V4CrNi (P4/mmm)

This crystal was modelled from Ti4FeNi (P4/mmm) by replacing Ti by V, then replacing Fe by Cr.

Method
r2SCAN: meta-GGA DFT (our DFT code), gave the structure
HSE06: hybrid DFT (our DFT code), relaxed for itself
PBEsol: plane-wave DFT (our DFT code), relaxed for itself
PBEsol+SOC: plane-wave DFT (VASP), at the r2SCAN geometry

Computing times, on virtual CPUs of a shared AMD EPYC server
Method | k-points | One run
r2SCAN (our DFT code) | 13×13×5 | 31 s on 1 CPU
PBEsol (our DFT code) | 13×13×5 | 27 s on 1 CPU
PBEsol+SOC (VASP) | 13×13×5 | not given
r2SCAN+rVV10 (our DFT code) | 13×13×5 | 21 s on 1 CPU
HSE06 (our DFT code) | 11×11×4 | 49 s on 4 CPUs
HISS (our DFT code) | 11×11×4 | 47 s on 4 CPUs
PBEsol+DMFT (w2dynamics) | 18×18×6 | not given
One run is the wall time to compute the 6-atom cell from scratch, at fixed geometry with those k-points, plus any analysis of its bands, orbitals and charges, which differs between methods. DMFT's k-points and times are for primitive cells, which can have fewer atoms, and one run covers its bands and all the iterations of its loop.

The properties listed below are for a state with no moment on Cr or Ni. HSE06 tends to make a metal's bands too wide and its moments too large, so a GGA is often nearer to measurement. The density of states is a broadened average over interpolated bands, and can be 20% or more from the value at the Fermi level itself.

Properties
Formation energy (eV/atom): r2SCAN gives −0.018, HSE06 gives 0.126, PBEsol gives −0.067
Volume per atom (Å³): r2SCAN gives 12.42, HSE06 gives 12.24, PBEsol gives 12.19
Bulk modulus (GPa): HSE06 gives 228, PBEsol gives 220
Density of states at E_F (states/eV per atom): r2SCAN gives 1.20, HSE06 gives 0.76, PBEsol gives 1.24, PBEsol+SOC gives 1.30
Shear modulus (GPa): PBEsol gives 56
Debye temperature from elasticity (K): PBEsol gives 410
Highest phonon at Γ (cm⁻¹): r2SCAN gives 314, HSE06 gives 335, PBEsol gives 314

It has no band gap in r2SCAN, and the states at the Fermi level are mainly V d. It has none in HSE06 or HISS either. Dynamical mean-field theory (PBEsol+DMFT in w2dynamics; U = 4.5 eV and J = 0.7 eV on Cr d; U = 8.5 eV and J = 0.93 eV on Ni d; U = 4.9 eV and J = 0.64 eV on V d) describes the paramagnet at 600 K. Such results depend on U and J. The paramagnet is a Fermi liquid. It has a mass enhancement of 1.4 and no large unscreened d moment.

Stability
At 0 K, r2SCAN finds no imaginary vibration at the zone centre, though the hybrid HISS in our DFT code finds it unstable, with imaginary vibration at the zone centre (down to 114i cm⁻¹).

Structure
The crystal is tetragonal (P4/mmm). Its primitive cell in POSCAR format:
V4CrNi
1.0
2.9324 0 0
0 2.9324 0
0 0 8.6652
V Cr Ni
4 1 1
Direct
0 0 0.3343
0 0 0.6657
0.5 0.5 0.1648
0.5 0.5 0.8352
0 0 0
0.5 0.5 0.5